Relaxed structures: Cs2WCl6

Superlattices of Cs2WCl6 and Cs2WBr6 were built with (111) interfaces. Each has n planes of Cl and then n of Br, and n was varied. Each stands free: its atoms and lattice relaxed, so the two kinds of layer share one in-plane lattice. The two pure crystals are given unstrained, in the same structure.

Cs2WBr3Cl3 (R3m), 1 + 1 superlattice, relaxed in PBE (VASP):
{"group": "R3m", "cell": {"a": 7.661, "c": 18.669}, "sites": [["Br", "9b", 0.1763, 0.3526, 0.5894], ["Cl", "9b", 0.0393, 0.5196, 0.7423], ["Cs", "3a", 0, 0, 0.2517], ["Cs", "3a", 0, 0, 0.7513], ["W", "3a", 0, 0, 0.0019]]}

Cs2WBr3Cl3 (R3m), 1 + 1 superlattice, relaxed in r2SCAN (our DFT code):
{"group": "R3m", "cell": {"a": 7.492, "c": 18.226}, "sites": [["Br", "9b", 0.0143, 0.5072, 0.7454], ["Cl", "9b", 0.1837, 0.3674, 0.5896], ["Cs", "3a", 0, 0, 0.2489], ["Cs", "3a", 0, 0, 0.748], ["W", "3a", 0, 0, 0.9981]]}

Cs2WBr3Cl3 (R-3m), 2 + 2 superlattice, relaxed in r2SCAN (our DFT code):
{"group": "R-3m", "cell": {"a": 7.487, "c": 36.376}, "sites": [["Br", "18h", 0.0146, 0.5073, 0.1263], ["Cl", "18h", 0.0333, 0.5166, 0.629], ["Cs", "6c", 0, 0, 0.123], ["Cs", "6c", 0, 0, 0.3724], ["W", "3a", 0, 0, 0], ["W", "3b", 0, 0, 0.5]]}

Cs2WBr3Cl3 (R-3m), 2 + 2 superlattice, relaxed in PBE (CP2K):
{"group": "R-3m", "cell": {"a": 7.693, "c": 37.436}, "sites": [["Br", "18h", 0.0209, 0.5105, 0.1273], ["Cl", "18h", 0.0403, 0.5202, 0.6299], ["Cs", "6c", 0, 0, 0.1229], ["Cs", "6c", 0, 0, 0.3726], ["W", "3a", 0, 0, 0], ["W", "3b", 0, 0, 0.5]]}

Cs2WBr6 (Fm-3m), relaxed in PBEsol (our DFT code):
{"group": "Fm-3m", "cell": {"a": 10.553}, "sites": [["Br", "24e", 0, 0, 0.2386], ["Cs", "8c", 0.25, 0.25, 0.25], ["W", "4a", 0, 0, 0]]}

Cs2WBr6 (Fm-3m), relaxed in PBE (CP2K):
{"group": "Fm-3m", "cell": {"a": 11.061}, "sites": [["Br", "24e", 0, 0, 0.2306], ["Cs", "8c", 0.25, 0.25, 0.25], ["W", "4a", 0, 0, 0]]}
